Crystal record: Ni12Al2BiSb (Fmm2)

This crystal was modelled from Ni6AlBi (Pmm2; itself made from Cu3Sn by substitution) by replacing 50% of the Bi by Sb in an ordered pattern.

How was it computed?
Our DFT code relaxed the cell in PBEsol, with our DFT code's soft PAW datasets, plane waves to 420 eV, Gaussian smearing of 0.1 eV. A copy was also relaxed with the machine-learned potential MACE-MPA-0.

Computing times, on virtual CPUs of a shared Intel Xeon (Granite Rapids) server
Method | k-points | One run
PBEsol (our DFT code) | 6×6×6 | 2 min on 4 CPUs
SCAN (VASP) | 6×6×6 | not given
MACE-MPA-0 | n/a | under 1 s on 1 CPU
One run is the wall time to compute the 16-atom cell from scratch, at fixed geometry with those k-points, plus any analysis of its bands, orbitals and charges, which differs between methods.

The density of states is a broadened average over interpolated bands, and can be 20% or more from the value at the Fermi level itself. The properties listed below are for a state with no moment on Ni.

What does the calculation predict?
Property | PBEsol | MACE-MPA-0
Formation energy (eV/atom) | −0.213 | −0.191
Volume per atom (Å³) | 11.92 | 12.35
Bulk modulus (GPa) | n/a | 164
Density of states within 0.4 eV of E_F (states/eV per atom) | 0.80 | n/a

It has no band gap in PBEsol, and the states at the Fermi level are mainly Ni d.

What is known of its stability?
At 0 K, MACE-MPA-0 finds no imaginary vibration at the zone centre.

Where are the atoms?
The crystal is orthorhombic (Fmm2). Its primitive cell in POSCAR format:
Ni12Al2BiSb
1.0
-4.1466 0 -4.4164
4.1466 0 -4.4164
4.1466 -5.2052 0
Al Ni Sb Bi
2 12 1 1
Direct
0.6639 0.6639 0
0.1639 0.1639 0
0.5887 0.0923 0.9963
0.0923 0.5887 0.0037
0.532 0.3013 0.237
0.0383 0.795 0.237
0.9587 0.2204 0.2383
0.4559 0.7126 0.2434
0.795 0.0383 0.763
0.3013 0.532 0.763
0.2204 0.9587 0.7617
0.7126 0.4559 0.7566
0.3983 0.9048 0.5
0.9048 0.3983 0.5
0.336 0.336 0.5
0.8379 0.8379 0.5